Hexagonal CaCuAs from first principles

The starting structure is a calculated one from the Alexandria database (agm002203469).

How was it computed?
The geometry is from PBEsol (Quantum ESPRESSO, 50 Ry cutoff) under symmetry constraints. Values from the hybrid HSE06 (VASP), the machine-learned potential PET-OMAD-S and r2SCAN (VASP) follow a separate relaxation.

Computing times, on virtual CPUs of a shared AMD EPYC server
Method | k-points | One run
PBEsol (Quantum ESPRESSO) | 10×10×9 | 1.9 min on 1 CPU
r2SCAN (VASP) | 10×10×9 | not given
SCAN+rVV10 (VASP) | 10×10×9 | not given
HSE12s (VASP) | 6×6×5 | not given
HSE06 (VASP) | 10×10×8 | not given
RPA@r2SCAN (VASP) | n/a | not given
PET-OMAD-S | n/a | under 1 s on 1 CPU
One run is the wall time to compute the 3-atom cell from scratch, at fixed geometry with those k-points, plus any analysis of its bands, orbitals and charges, which differs between methods. HSE06 (VASP) takes its exact exchange from every second k-point along each axis. The RPA's time for a cell covers about twenty starts of its program, on the primitive cell and several k-meshes, which count as one run.

HSE06 tends to make a metal's bands too wide and its moments too large, so a GGA is often nearer to measurement. The density of states is a broadened average over interpolated bands, and can be 20% or more from the value at the Fermi level itself.

Where are the atoms?
data_CaCuAs
_symmetry_space_group_name_H-M 'P-6m2'
_symmetry_Int_Tables_number 187
_cell_length_a 4.077
_cell_length_b 4.077
_cell_length_c 4.096
_cell_angle_alpha 90
_cell_angle_beta 90
_cell_angle_gamma 120
loop_
_atom_site_label
_atom_site_fract_x
_atom_site_fract_y
_atom_site_fract_z
Ca1 0 0 0
Cu1 0.3333 0.6667 0.5
As1 0.6667 0.3333 0.5

What is known of its stability?
At 0 K, PBEsol finds no imaginary vibration at the zone centre. The RPA's numerical error is about 5 meV per atom in a crystal with a clear gap and 15 in one without, or at times three times that, so it doesn't resolve smaller differences. In RPA@r2SCAN (VASP), at the PBEsol geometry and so with some strain energy, this crystal's formation energy from the elements is −0.839 eV/atom.

What does the calculation predict?
Property | PBEsol | HSE06 | PET-OMAD-S | r2SCAN
Formation energy (eV/atom) | −0.786 | −0.891 | −0.778 | −0.907
Volume per atom (Å³) | 19.65 | 20.48 | 19.70 | 20.22
Bulk modulus (GPa) | 72 | n/a | 66 | 70
Density of states at E_F (states/eV per atom) | 0.28 | 0.12 | n/a | 0.24
Shear modulus (GPa) | 43 | n/a | 39 | 44
Debye temperature from elasticity (K) | 358 | n/a | 343 | 362
Highest phonon at Γ (cm⁻¹) | 246 | n/a | 239 | 233

It has no band gap in PBEsol. It has none in HSE06 either.

What has been measured?
A sample of this composition has been made, with a cell that fits P63/mmc (Quinn et al., 2023).